Relaxed structures: Sb4N6O

In Sb4N6O, every O atom was replaced by S or Se. Each began in the structure of Sb4N6O, and the atoms and the lattice relaxed within its symmetry.

Sb4N6S (Pnnm), unstable to distortion according to a learned potential, relaxed in PBEsol:
{"group": "Pnnm", "cell": {"a": 6.666, "b": 8.554, "c": 8.178}, "sites": [["N", "4g", 0.1643, 0.0895, 0], ["N", "8h", 0.096, 0.807, 0.2888], ["S", "2c", 0, 0.5, 0], ["Sb", "4e", 0, 0, 0.1906], ["Sb", "4g", 0.2333, 0.8094, 0.5]]}

Sb4N6S (Pnnm), unstable to distortion according to a learned potential, relaxed in r2SCAN:
{"group": "Pnnm", "cell": {"a": 6.783, "b": 8.496, "c": 8.188}, "sites": [["N", "4g", 0.1575, 0.0932, 0], ["N", "8h", 0.1022, 0.8106, 0.2901], ["S", "2c", 0, 0.5, 0], ["Sb", "4e", 0, 0, 0.1898], ["Sb", "4g", 0.236, 0.8119, 0.5]]}

Sb4N6Se (Pnnm), unstable to distortion according to a learned potential, relaxed in r2SCAN:
{"group": "Pnnm", "cell": {"a": 6.658, "b": 8.615, "c": 8.124}, "sites": [["N", "4g", 0.171, 0.0827, 0], ["N", "8h", 0.0807, 0.8048, 0.2898], ["Sb", "4e", 0, 0, 0.1914], ["Sb", "4g", 0.2208, 0.7995, 0.5], ["Se", "2c", 0, 0.5, 0]]}
